Relaxed structures: Hf6NbC4N3

In Hf6NbC4N3, every Nb atom was replaced by Zr or Ta. Each began in the structure of Hf6NbC4N3, and the atoms and the lattice relaxed within its symmetry.

Hf6TaC4N3 (R3m), relaxed in PBEsol (VASP):
{"group": "R3m", "cell": {"a": 3.221, "c": 54.754}, "sites": [["C", "3a", 0, 0, 0.0705], ["C", "3a", 0, 0, 0.3547], ["C", "3a", 0, 0, 0.5021], ["C", "3a", 0, 0, 0.7862], ["Hf", "3a", 0, 0, 0.1434], ["Hf", "3a", 0, 0, 0.4284], ["Hf", "3a", 0, 0, 0.5736], ["Hf", "3a", 0, 0, 0.7135], ["Hf", "3a", 0, 0, 0.8581], ["Hf", "3a", 0, 0, 0.9985], ["N", "3a", 0, 0, 0.2166], ["N", "3a", 0, 0, 0.6406], ["N", "3a", 0, 0, 0.9293], ["Ta", "3a", 0, 0, 0.2845]]}
